YScAlInN4 (Pmm2)

This crystal was derived from YScIn2N4 (Pmm2; itself made from ScN by substitution) by replacing 50% of the In by Al in an ordered pattern.

Method
The geometry is from PBEsol (VASP, 520 eV cutoff) under symmetry constraints. Single-point runs followed with the hybrid HSE06 (VASP). Values from the machine-learned potential PET-OMat-S follow a separate relaxation.

Computing times, on virtual CPUs of a shared server
Method | k-points | One run
PBEsol (VASP) | 8×6×4 | not given
SCAN (GPAW) | 8×6×4 | 17 min on 4 CPUs
HSE06 (VASP) | 5×3×3 | not given
PET-OMat-S | n/a | under 1 s on 1 CPU
One run is the wall time to compute the 8-atom cell from scratch, at fixed geometry with those k-points, plus any analysis of its bands, orbitals and charges, which differs between methods.

A machine-learned potential finds that this structure, once disturbed, distorts and gains at least 10 meV per atom. The HSE06 k-mesh misses a band edge, which was reached by a step of 0.38 eV along the PBEsol bands.

Structure
The crystal is orthorhombic (Pmm2). Its primitive cell in fractional coordinates:
a, b, c = 3.181, 4.623, 6.336 Å; α, β, γ = 90°, 90°, 90°
N 0 0.5 0.9814
N 0.5 0 0.7282
N 0 0.5 0.5033
N 0.5 0 0.2876
Sc 0.5 0.5 0.7328
Y 0 0 0.0046
Al 0 0 0.5085
In 0.5 0.5 0.2536

Y has 6 N at 2.32 to 2.40 Å; Sc has 6 N at 2.15 to 2.31 Å; Al has 6 N at 2.11 to 2.31 Å.

Properties
Band gap (eV): PBEsol gives 1.20, HSE06 gives 2.37
Formation energy (eV/atom): PBEsol gives −1.179, PET-OMat-S gives −1.063
Volume per atom (Å³): PBEsol gives 11.65, PET-OMat-S gives 11.98
Harmonic-mean electron mass (m_e): PBEsol gives 0.456
Long-wavelength refractive index: PBEsol gives 2.93

In PBEsol the gap is indirect; the valence edge is mainly N p; the conduction edge is mainly Sc d and Y d.

Stability
At 0 K, PBEsol finds it unstable, with imaginary vibration at the zone centre (down to 197i cm⁻¹).